Tetragonal Ba2In2O5 from first principles

The starting structure is a calculated one from the Alexandria database (agm005502525).

The geometry is from r2SCAN (our DFT code, 500 eV cutoff) under symmetry constraints. Single-point runs followed with the hybrid HSE06 (VASP). Values from PBEsol (our DFT code) follow a separate relaxation.

Computing times, on virtual CPUs of a shared AMD EPYC server
Method | k-points | One run
r2SCAN (our DFT code) | 6×6×6 | 55 s on 1 CPU
PBEsol (our DFT code) | 6×6×6 | 29 s on 1 CPU
r2SCAN+D3(BJ) (our DFT code) | 6×6×6 | 26 s on 1 CPU
HSE06 (VASP) | 3×3×3 | not given
DD-RSH-CAM (VASP) | 3×3×3 | not given
One run is the wall time to compute the 9-atom cell from scratch, at fixed geometry with those k-points, plus any analysis of its bands, orbitals and charges, which differs between methods. One run of DD-RSH-CAM (VASP) leaves out the run for its permittivity.

The crystal is tetragonal (I-42m). Its primitive cell in extended XYZ format, in Å:
9
Lattice="-2.9054 2.9054 4.6335 2.9054 -2.9054 4.6335 2.9054 2.9054 -4.6335" pbc="T T T"
O 0 0 0
O 1.308 -1.308 2.941
O 1.597 1.597 1.693
O -1.308 1.308 2.941
O 1.308 1.308 6.326
In 0 0 2.064
In 0 0 7.203
Ba 2.905 0 0
Ba 0 2.905 0

Ba has 6 O at 2.67 to 2.91 Å; In has 5 O at 2.05 to 2.29 Å.

Band gap (eV): r2SCAN gives 2.03, HSE06 gives 3.03, PBEsol gives 1.52
Formation energy (eV/atom): r2SCAN gives −2.248, PBEsol gives −2.068
Volume per atom (Å³): r2SCAN gives 17.38, PBEsol gives 17.15
Mean static permittivity: r2SCAN gives 16.1, PBEsol gives 16.2
Bulk modulus (GPa): PBEsol gives 98
Harmonic-mean electron mass (m_e): r2SCAN gives 0.369, PBEsol gives 0.334

In r2SCAN the gap is indirect; the valence edge is mainly O p. The hybrid DD-RSH-CAM in the program VASP disagrees on the band gap, giving 4.25 eV.

At 0 K, r2SCAN finds no imaginary vibration at the zone centre, though the machine-learned potential SevenNet-l3i5 finds it unstable, with imaginary vibration in a supercell of 72 atoms (down to 35i cm⁻¹).